Relaxed structures: CdHg4SSeTe3

In CdHg4SSeTe3, every Cd atom was replaced by Mg or Zn. Each began in the structure of CdHg4SSeTe3, and the atoms and the lattice relaxed within its symmetry.

CdHg4SSeTe3 (Cm), relaxed in optPBE-vdW (VASP):
{"group": "Cm", "cell": {"a": 23.775, "b": 4.565, "c": 6.448, "beta": 105.71}, "sites": [["Cd", "2a", 0.2058, 0, 0.2469], ["Hg", "2a", 0.1085, 0.5, 0.5925], ["Hg", "2a", 0.2897, 0.5, 0.8115], ["Hg", "2a", 0.3974, 0, 0.3779], ["Hg", "2a", 0.499, 0.5, 0.9693], ["S", "2a", 0.2032, 0.5, 0.4496], ["Se", "2a", 0.2942, 0, 0.0525], ["Te", "2a", 0.0024, 0.5, 0.246], ["Te", "2a", 0.1083, 0, 0.862], ["Te", "2a", 0.3914, 0.5, 0.6418]]}

CdHg4SSeTe3 (Cm), relaxed in r2SCAN+D3(BJ)-ATM (our DFT code):
{"group": "Cm", "cell": {"a": 23.253, "b": 4.475, "c": 6.304, "beta": 105.71}, "sites": [["Cd", "2a", 0.2061, 0, 0.2497], ["Hg", "2a", 0.108, 0.5, 0.5911], ["Hg", "2a", 0.29, 0.5, 0.8132], ["Hg", "2a", 0.3972, 0, 0.3772], ["Hg", "2a", 0.4992, 0.5, 0.9679], ["S", "2a", 0.2033, 0.5, 0.452], ["Se", "2a", 0.2942, 0, 0.0518], ["Te", "2a", 0.0021, 0.5, 0.2446], ["Te", "2a", 0.1085, 0, 0.8614], ["Te", "2a", 0.3913, 0.5, 0.6411]]}

CdHg4SSeTe3 (Cm), relaxed in HISS (our DFT code):
{"group": "Cm", "cell": {"a": 23.172, "b": 4.469, "c": 6.279, "beta": 105.69}, "sites": [["Cd", "2a", 0.2056, 0, 0.2459], ["Hg", "2a", 0.1081, 0.5, 0.5927], ["Hg", "2a", 0.2913, 0.5, 0.809], ["Hg", "2a", 0.396, 0, 0.3775], ["Hg", "2a", 0.4996, 0.5, 0.9762], ["S", "2a", 0.2031, 0.5, 0.4533], ["Se", "2a", 0.2944, 0, 0.0484], ["Te", "2a", 0.0017, 0.5, 0.2465], ["Te", "2a", 0.1075, 0, 0.8591], ["Te", "2a", 0.3926, 0.5, 0.6414]]}

MgHg4SSeTe3 (Cm), relaxed in PBEsol (our DFT code):
{"group": "Cm", "cell": {"a": 23.0, "b": 4.446, "c": 6.231, "beta": 105.5}, "sites": [["Hg", "2a", 0.0014, 0, 0.9727], ["Hg", "2a", 0.1083, 0.5, 0.5905], ["Hg", "2a", 0.2894, 0.5, 0.8085], ["Hg", "2a", 0.3943, 0, 0.3743], ["Mg", "2a", 0.2073, 0, 0.2583], ["S", "2a", 0.2033, 0.5, 0.4406], ["Se", "2a", 0.2914, 0, 0.0497], ["Te", "2a", 0.0013, 0.5, 0.2463], ["Te", "2a", 0.111, 0, 0.8647], ["Te", "2a", 0.3924, 0.5, 0.6444]]}

MgHg4SSeTe3 (Cm), relaxed in r2SCAN+D3(BJ)-ATM (our DFT code):
{"group": "Cm", "cell": {"a": 23.135, "b": 4.451, "c": 6.244, "beta": 105.43}, "sites": [["Hg", "2a", 0.0011, 0, 0.9661], ["Hg", "2a", 0.1082, 0.5, 0.5902], ["Hg", "2a", 0.2884, 0.5, 0.8113], ["Hg", "2a", 0.3954, 0, 0.374], ["Mg", "2a", 0.2073, 0, 0.2588], ["S", "2a", 0.2035, 0.5, 0.4382], ["Se", "2a", 0.2912, 0, 0.0536], ["Te", "2a", 0.0018, 0.5, 0.2455], ["Te", "2a", 0.1116, 0, 0.8673], ["Te", "2a", 0.3914, 0.5, 0.6449]]}

MgHg4SSeTe3 (Cm), relaxed in HISS (our DFT code):
{"group": "Cm", "cell": {"a": 23.048, "b": 4.45, "c": 6.229, "beta": 105.47}, "sites": [["Hg", "2a", 0.0011, 0, 0.9744], ["Hg", "2a", 0.1083, 0.5, 0.5922], ["Hg", "2a", 0.29, 0.5, 0.808], ["Hg", "2a", 0.3945, 0, 0.3747], ["Mg", "2a", 0.207, 0, 0.2553], ["S", "2a", 0.2033, 0.5, 0.4416], ["Se", "2a", 0.2916, 0, 0.0494], ["Te", "2a", 0.0014, 0.5, 0.2468], ["Te", "2a", 0.1103, 0, 0.8639], ["Te", "2a", 0.3925, 0.5, 0.6437]]}

ZnHg4SSeTe3 (Cm), relaxed in r2SCAN (our DFT code):
{"group": "Cm", "cell": {"a": 23.195, "b": 4.397, "c": 6.218, "beta": 105.41}, "sites": [["Hg", "2a", 0.0021, 0, 0.9747], ["Hg", "2a", 0.1128, 0.5, 0.5912], ["Hg", "2a", 0.2858, 0.5, 0.8028], ["Hg", "2a", 0.3937, 0, 0.3749], ["S", "2a", 0.2038, 0.5, 0.4209], ["Se", "2a", 0.2887, 0, 0.0577], ["Te", "2a", 0.0024, 0.5, 0.259], ["Te", "2a", 0.1131, 0, 0.876], ["Te", "2a", 0.3918, 0.5, 0.6545], ["Zn", "2a", 0.2058, 0, 0.2383]]}

ZnHg4SSeTe3 (Cm), relaxed in PBEsol (our DFT code):
{"group": "Cm", "cell": {"a": 22.96, "b": 4.36, "c": 6.173, "beta": 105.47}, "sites": [["Hg", "2a", 0.0023, 0, 0.977], ["Hg", "2a", 0.1129, 0.5, 0.5914], ["Hg", "2a", 0.2861, 0.5, 0.8018], ["Hg", "2a", 0.3931, 0, 0.3744], ["S", "2a", 0.2038, 0.5, 0.4215], ["Se", "2a", 0.2887, 0, 0.056], ["Te", "2a", 0.0023, 0.5, 0.2594], ["Te", "2a", 0.113, 0, 0.8753], ["Te", "2a", 0.3921, 0.5, 0.6541], ["Zn", "2a", 0.2056, 0, 0.2392]]}

ZnHg4SSeTe3 (Cm), relaxed in optPBE-vdW (VASP):
{"group": "Cm", "cell": {"a": 23.626, "b": 4.466, "c": 6.337, "beta": 105.42}, "sites": [["Hg", "2a", 0.0022, 0, 0.9748], ["Hg", "2a", 0.1128, 0.5, 0.5914], ["Hg", "2a", 0.2857, 0.5, 0.8017], ["Hg", "2a", 0.3937, 0, 0.3753], ["S", "2a", 0.2037, 0.5, 0.4197], ["Se", "2a", 0.2886, 0, 0.058], ["Te", "2a", 0.0024, 0.5, 0.2596], ["Te", "2a", 0.1132, 0, 0.8764], ["Te", "2a", 0.3919, 0.5, 0.6553], ["Zn", "2a", 0.2057, 0, 0.2379]]}

ZnHg4SSeTe3 (Cm), relaxed in r2SCAN+D3(BJ)-ATM (our DFT code):
{"group": "Cm", "cell": {"a": 23.099, "b": 4.373, "c": 6.188, "beta": 105.41}, "sites": [["Hg", "2a", 0.002, 0, 0.972], ["Hg", "2a", 0.1127, 0.5, 0.5908], ["Hg", "2a", 0.2856, 0.5, 0.8037], ["Hg", "2a", 0.394, 0, 0.3741], ["S", "2a", 0.2039, 0.5, 0.421], ["Se", "2a", 0.2887, 0, 0.0585], ["Te", "2a", 0.0025, 0.5, 0.2584], ["Te", "2a", 0.1134, 0, 0.8767], ["Te", "2a", 0.3914, 0.5, 0.6544], ["Zn", "2a", 0.2058, 0, 0.2402]]}

ZnHg4SSeTe3 (Cm), relaxed in HISS (our DFT code):
{"group": "Cm", "cell": {"a": 22.99, "b": 4.386, "c": 6.167, "beta": 105.42}, "sites": [["Hg", "2a", 0.0022, 0, 0.9797], ["Hg", "2a", 0.1121, 0.5, 0.5924], ["Hg", "2a", 0.2873, 0.5, 0.802], ["Hg", "2a", 0.3932, 0, 0.376], ["S", "2a", 0.2036, 0.5, 0.4252], ["Se", "2a", 0.2892, 0, 0.0543], ["Te", "2a", 0.002, 0.5, 0.2578], ["Te", "2a", 0.1123, 0, 0.8729], ["Te", "2a", 0.3925, 0.5, 0.6525], ["Zn", "2a", 0.2056, 0, 0.2372]]}

ZnHg4SSeTe3 (Cm), held on the lattice of CdHg4SSeTe3, relaxed in r2SCAN (our DFT code):
{"group": "Cm", "cell": {"a": 23.361, "b": 4.495, "c": 6.334, "beta": 105.7}, "sites": [["Hg", "2a", 0.1068, 0.5, 0.6209], ["Hg", "2a", 0.2135, 0, 0.1987], ["Hg", "2a", 0.3866, 0, 0.4057], ["Hg", "2a", 0.4979, 0.5, 0.0166], ["S", "2a", 0.2964, 0, 0.5796], ["Se", "2a", 0.2111, 0.5, 0.945], ["Te", "2a", 0.1076, 0, 0.3473], ["Te", "2a", 0.3878, 0.5, 0.1274], ["Te", "2a", 0.4979, 0, 0.7413], ["Zn", "2a", 0.2944, 0.5, 0.7674]]}

ZnHg4SSeTe3 (Cm), held on the lattice of CdHg4SSeTe3, relaxed in PBEsol (our DFT code):
{"group": "Cm", "cell": {"a": 23.136, "b": 4.455, "c": 6.28, "beta": 105.72}, "sites": [["Hg", "2a", 0.1071, 0.5, 0.6215], ["Hg", "2a", 0.2132, 0, 0.1991], ["Hg", "2a", 0.3868, 0, 0.406], ["Hg", "2a", 0.4977, 0.5, 0.0157], ["S", "2a", 0.2965, 0, 0.5784], ["Se", "2a", 0.211, 0.5, 0.9461], ["Te", "2a", 0.1073, 0, 0.3477], ["Te", "2a", 0.3879, 0.5, 0.1281], ["Te", "2a", 0.4979, 0, 0.7414], ["Zn", "2a", 0.2945, 0.5, 0.766]]}

ZnHg4SSeTe3 (Cm), held on the lattice of CdHg4SSeTe3, relaxed in r2SCAN+D3(BJ)-ATM (our DFT code):
{"group": "Cm", "cell": {"a": 23.251, "b": 4.475, "c": 6.304, "beta": 105.71}, "sites": [["Hg", "2a", 0.1065, 0.5, 0.6215], ["Hg", "2a", 0.2137, 0, 0.1975], ["Hg", "2a", 0.3867, 0, 0.4058], ["Hg", "2a", 0.498, 0.5, 0.0187], ["S", "2a", 0.2964, 0, 0.5799], ["Se", "2a", 0.2112, 0.5, 0.9447], ["Te", "2a", 0.1079, 0, 0.3476], ["Te", "2a", 0.3876, 0.5, 0.1269], ["Te", "2a", 0.4978, 0, 0.7417], ["Zn", "2a", 0.2943, 0.5, 0.7655]]}

ZnHg4SSeTe3 (Cm), held on the lattice of CdHg4SSeTe3, relaxed in HISS (our DFT code):
{"group": "Cm", "cell": {"a": 23.172, "b": 4.469, "c": 6.279, "beta": 105.69}, "sites": [["Hg", "2a", 0.0021, 0, 0.9862], ["Hg", "2a", 0.1124, 0.5, 0.595], ["Hg", "2a", 0.2878, 0.5, 0.8004], ["Hg", "2a", 0.3931, 0, 0.3796], ["S", "2a", 0.2033, 0.5, 0.4257], ["Se", "2a", 0.2896, 0, 0.0527], ["Te", "2a", 0.0018, 0.5, 0.2572], ["Te", "2a", 0.1114, 0, 0.8702], ["Te", "2a", 0.393, 0.5, 0.651], ["Zn", "2a", 0.2056, 0, 0.232]]}
